AuInSSe (Pmm2)

The starting structure is that of FeSe (P4/nmm), with half of the Se replaced by S and Fe replaced by equal parts of Au and In in one ordered arrangement.

VASP relaxed the cell in PBE+D3(BJ), with PBE PAW potentials (S, Se, In_d, Au), a 450 eV cutoff, Gaussian smearing of 0.1 eV.

Computing times, on virtual CPUs of a shared server
Method | k-points | One run
PBE+D3(BJ) (VASP) | 9×9×8 | 3.7 min on 1 CPU
r2SCAN+rVV10 (VASP) | 9×9×8 | 16 min on 1 CPU
One run is the wall time to compute the 4-atom cell from scratch, at fixed geometry with those k-points, plus any analysis of its bands, orbitals and charges, which differs between methods.

A machine-learned potential finds that this structure, once disturbed, distorts and gains at least 120 meV per atom. The formation energy's elemental references include the S8 molecule.

The crystal is orthorhombic (Pmm2). Its primitive cell in POSCAR format:
AuInSSe
1.0
4.2037 0 0
0 4.2696 0
0 0 4.9923
S Se In Au
1 1 1 1
Direct
0 0.5 0.684
0.5 0 0.3327
0.5 0.5 0.9958
0 0 0.9876

Property | PBE+D3(BJ)
Formation energy (eV/atom) | −0.118
Volume per atom (Å³) | 22.40

It has no band gap in PBE+D3(BJ).